Relaxed structures: NdRh2P2

Films of NdRh2P2 with (100) faces were cut to different thicknesses. Each has the bulk's composition, and bare surfaces. The in-plane lattice was held at the bulk's, and all atoms relaxed.

NdRh2P2 (P4/nmm), spin-polarized, relaxed in PBEsol (VASP):
{"group": "P4/nmm", "origin": 2, "cell": {"a": 4.096, "c": 9.502}, "sites": [["Nd", "2c", 0.25, 0.25, 0.7407], ["P", "2b", 0.25, 0.75, 0.5], ["P", "2c", 0.25, 0.25, 0.1376], ["Rh", "2a", 0.25, 0.75, 0], ["Rh", "2c", 0.25, 0.25, 0.3851]]}

NdRh2P2 (P4/nmm), spin-polarized, relaxed in r2SCAN (our DFT code):
{"group": "P4/nmm", "origin": 2, "cell": {"a": 4.153, "c": 9.54}, "sites": [["Nd", "2c", 0.25, 0.25, 0.741], ["P", "2b", 0.25, 0.75, 0.5], ["P", "2c", 0.25, 0.25, 0.1382], ["Rh", "2a", 0.25, 0.75, 0], ["Rh", "2c", 0.25, 0.25, 0.3883]]}

The (100) surface of NdRh2P2 (P4/nmm), 4.1 Å film, spin-polarized, relaxed in PBEsol (VASP):
10
Lattice="4.0961 0 0 0 9.5023 0 0 0 15.0487" pbc="T T F"
P 2.048 4.795 6.357
P 0 1.282 6.616
Rh 0 3.661 6.559
Nd 0 6.934 6.558
Rh 2.048 0.266 6.701
Rh 0 9.237 8.348
P 2.048 8.22 8.432
Nd 2.048 2.568 8.491
Rh 2.048 5.841 8.49
P 0 4.708 8.692
